Relaxed structures: MgZnO2

Hydrostatic pressure was applied to MgZnO2. The atoms and the lattice relaxed at each pressure.

MgZnO2 (Pmn21), at 5 GPa, relaxed in PBEsol (VASP):
{"group": "Pmn2_1", "cell": {"a": 3.238, "b": 5.544, "c": 5.103}, "sites": [["Mg", "2a", 0, 0.4157, 0.5002], ["O", "2a", 0, 0.0816, 0.6177], ["O", "2a", 0, 0.4231, 0.1173], ["Zn", "2a", 0, 0.0868, 0.0041]]}

MgZnO2 (Pmn21), at 10 GPa, relaxed in PBEsol (VASP):
{"group": "Pmn2_1", "cell": {"a": 3.215, "b": 5.491, "c": 5.032}, "sites": [["Mg", "2a", 0, 0.4155, 0.5012], ["O", "2a", 0, 0.081, 0.6164], ["O", "2a", 0, 0.4243, 0.1167], ["Zn", "2a", 0, 0.0873, 0.0051]]}
